Relaxed structures: Cd4HgSeTe4

In Cd4HgSeTe4, a fraction x of the Cd atoms was replaced by Mg. Every composition used one cell of 10 atoms with 4 of these sites, and the atoms and the lattice relaxed.

Cd4HgSeTe4 (I-4), relaxed in PBEsol (VASP):
{"group": "I-4", "cell": {"a": 10.142, "c": 6.417}, "sites": [["Cd", "8g", 0.0953, 0.8073, 0.764], ["Hg", "2c", 0, 0.5, 0.25], ["Se", "2a", 0, 0, 0], ["Te", "8g", 0.101, 0.2961, 0.5005]]}

Cd4HgSeTe4 (I-4), relaxed in PBEsol+D3 (SIESTA):
{"group": "I-4", "cell": {"a": 10.064, "c": 6.363}, "sites": [["Cd", "8g", 0.0955, 0.8081, 0.7647], ["Hg", "2c", 0, 0.5, 0.25], ["Se", "2a", 0, 0, 0], ["Te", "8g", 0.1007, 0.2959, 0.5013]]}

MgCd3HgSeTe4 (P1), relaxed in PBEsol (VASP):
10
Lattice="-5.0589 5.0661 3.2 5.0612 -5.0645 3.201 5.0495 5.055 -3.1974" pbc="T T T"
Cd 4.077 3.106 -1.68
Te 6.097 2.051 -0.031
Te 2.062 4.066 0.02
Cd 0.952 1.966 1.508
Hg 5.055 0.002 1.586
Mg 3.144 6 1.723
Te 2.988 1.021 3.198
Te -1.044 2.977 3.216
Se 5.038 5.065 3.193
Cd 1.946 -0.975 4.887

MgCd3HgSeTe4 (P1), relaxed in PBEsol+D3 (SIESTA):
10
Lattice="-5.024 5.0303 3.1718 5.0311 -5.0291 3.181 5.0092 5.0142 -3.1699" pbc="T T T"
Cd 4.041 3.089 -1.666
Te 6.048 2.039 -0.032
Te 2.043 4.04 0.026
Cd 0.957 1.937 1.494
Hg 5.023 -0.003 1.573
Mg 3.119 5.96 1.713
Te 2.971 1.006 3.184
Te -1.029 2.951 3.182
Se 5.001 5.024 3.173
Cd 1.93 -0.972 4.862

Mg2Cd2HgSeTe4 (C2), relaxed in PBEsol (VASP):
{"group": "C2", "cell": {"a": 14.221, "b": 6.384, "c": 10.072, "beta": 134.71}, "sites": [["Cd", "4c", 0.1942, 0.2364, 0.0989], ["Hg", "2b", 0, 0.2453, 0.5], ["Mg", "4c", 0.0942, 0.7688, 0.2826], ["Se", "2a", 0, 0.9955, 0], ["Te", "4c", 0.0981, 0.5016, 0.8031], ["Te", "4c", 0.2057, 0.9979, 0.6005]]}

Mg2Cd2HgSeTe4 (C2), relaxed in PBEsol+D3 (SIESTA):
{"group": "C2", "cell": {"a": 14.114, "b": 6.342, "c": 10.014, "beta": 134.72}, "sites": [["Cd", "4c", 0.1928, 0.236, 0.096], ["Hg", "2b", 0, 0.2445, 0.5], ["Mg", "4c", 0.0952, 0.7699, 0.2839], ["Se", "2a", 0, 0.9956, 0], ["Te", "4c", 0.0972, 0.5026, 0.8018], ["Te", "4c", 0.2065, 0.9964, 0.6023]]}

Mg3CdHgSeTe4 (P1), relaxed in PBEsol (VASP):
10
Lattice="-5.0223 5.0132 3.1834 5.0263 -5.0119 3.1876 5.0467 5.0362 -3.1813" pbc="T T T"
Se 5.025 5.047 -3.164
Mg 4.088 3.141 -1.697
Te 6.054 2.066 -0.035
Te 2.085 4.001 0.032
Mg 0.946 1.91 1.47
Hg 5.037 0.016 1.61
Mg 3.137 5.968 1.71
Te 2.964 1.069 3.196
Te -1 2.941 3.191
Cd 1.952 -0.96 4.86

Mg3CdHgSeTe4 (P1), relaxed in PBEsol+D3 (SIESTA):
10
Lattice="-4.9864 4.985 3.1599 4.9952 -4.9851 3.1739 5.0132 5.012 -3.16" pbc="T T T"
Se 4.989 5.025 -3.143
Mg 4.057 3.122 -1.687
Te 6.008 2.055 -0.033
Te 2.076 3.991 0.036
Mg 0.96 1.899 1.458
Hg 5.004 0.012 1.607
Mg 3.122 5.953 1.696
Te 2.945 1.054 3.19
Te -0.982 2.927 3.16
Cd 1.928 -0.965 4.842

Mg4HgSeTe4 (I-4), relaxed in PBEsol (VASP):
{"group": "I-4", "cell": {"a": 10.034, "c": 6.357}, "sites": [["Hg", "2c", 0, 0.5, 0.25], ["Mg", "8g", 0.094, 0.8101, 0.7677], ["Se", "2a", 0, 0, 0], ["Te", "8g", 0.1026, 0.2933, 0.5035]]}

Mg4HgSeTe4 (I-4), relaxed in PBEsol+D3 (SIESTA):
{"group": "I-4", "cell": {"a": 9.983, "c": 6.326}, "sites": [["Hg", "2c", 0, 0.5, 0.25], ["Mg", "8g", 0.0951, 0.8102, 0.7677], ["Se", "2a", 0, 0, 0], ["Te", "8g", 0.1018, 0.2934, 0.5045]]}
